Crystal record: Fe6AlCd (P-4m2)

This crystal was modelled from Fe3Al (Pm-3n) by making a 2 + 2 superlattice of Al and Cd (001) planes.

Method
VASP relaxed the cell in PBEsol, with PBE PAW potentials (Al, Fe, Cd), a 450 eV cutoff, Gaussian smearing of 0.1 eV.

Computing times, on virtual CPUs of a shared Intel Xeon server
Method | k-points | One run
PBEsol (VASP) | 7×7×4 | not given
PBEsol+DMFT (w2dynamics) | 8×8×4 | 12 min on 16 CPUs
One run is the wall time to compute the 16-atom cell from scratch, at fixed geometry with those k-points, plus any analysis of its bands, orbitals and charges, which differs between methods. DMFT's k-points and times are for primitive cells, which can have fewer atoms, and one run covers its bands and all the iterations of its loop.

A machine-learned potential finds that this structure, once disturbed, distorts and gains at least 12 meV per atom. The anisotropy is the energy with the spins across an axis, as a mean over such directions, less that with them along it. Here that axis is the crystal's main axis of symmetry. It is the spin-orbit part alone, with no dipolar or shape energy, for a perfectly ordered crystal at 0 K, from the magnetic force theorem on a finer k-mesh than the one listed (in the first method, 14×14×7). In tests on 17 metals, PBEsol gave the measured sign for 16, but came within a factor of two for only 10. The spins were started parallel, and another order may lie lower.

Structure
The crystal is tetragonal (P-4m2). Its primitive cell in fractional coordinates:
a, b, c = 4.625, 4.625, 9.261 Å; α, β, γ = 90°, 90°, 90°
Cd 0 0 0.0052
Cd 0.5 0.5 0.2448
Al 0 0 0.5069
Al 0.5 0.5 0.7431
Fe 0.7542 0 0.2675
Fe 0.7471 0 0.7456
Fe 0.2458 0 0.2675
Fe 0.2529 0 0.7456
Fe 0.5 0.2542 0.9825
Fe 0.5 0.2471 0.5044
Fe 0.5 0.7458 0.9825
Fe 0.5 0.7529 0.5044
Fe 0 0.5 0.3792
Fe 0 0.5 0.8708
Fe 0 0.5 0.125
Fe 0 0.5 0.625

Properties
Method | Formation energy (eV/atom) | Spin moment per atom (μB) | Volume per atom (Å³) | Magnetocrystalline anisotropy (positive for an easy axis), in meV/atom
PBEsol | 0.131 | 1.64 | 12.38 | −0.030

It has no band gap in PBEsol, and the states at the Fermi level are mainly Fe d. Dynamical mean-field theory (PBEsol+DMFT in w2dynamics; U = 6.6 eV and J = 0.82 eV on Fe d) describes the paramagnet at 600 K. Such results depend on U and J. The paramagnet is a metal whose carriers scatter off the localised d electrons of Fe, so no mass enhancement is given. It has unscreened d moments of up to 1.9 μB.

Stability
In PBEsol it is unstable against its elements.